Relaxed structures: WSi2

In WSi2, one Si atom in 18 was replaced by Ga, Ge or In. All runs used one cell of 27 atoms, in which the atoms and the lattice relaxed.

In substituting for Si in WSi2 (I4/mmm), 1 in 18, relaxed in PBE (Quantum ESPRESSO):
{"group": "I4mm", "cell": {"a": 9.743, "c": 7.964}, "sites": [["In", "2a", 0, 0, 0.6607], ["Si", "2a", 0, 0, 0.9987], ["Si", "8c", 0.1663, 0.1663, 0.167], ["Si", "8c", 0.1701, 0.1701, 0.4957], ["Si", "8d", 0, 0.3317, 0.6693], ["Si", "8d", 0, 0.3346, 0.0005], ["W", "2a", 0, 0, 0.3199], ["W", "8c", 0.1715, 0.1715, 0.8388], ["W", "8d", 0, 0.3343, 0.3338]]}
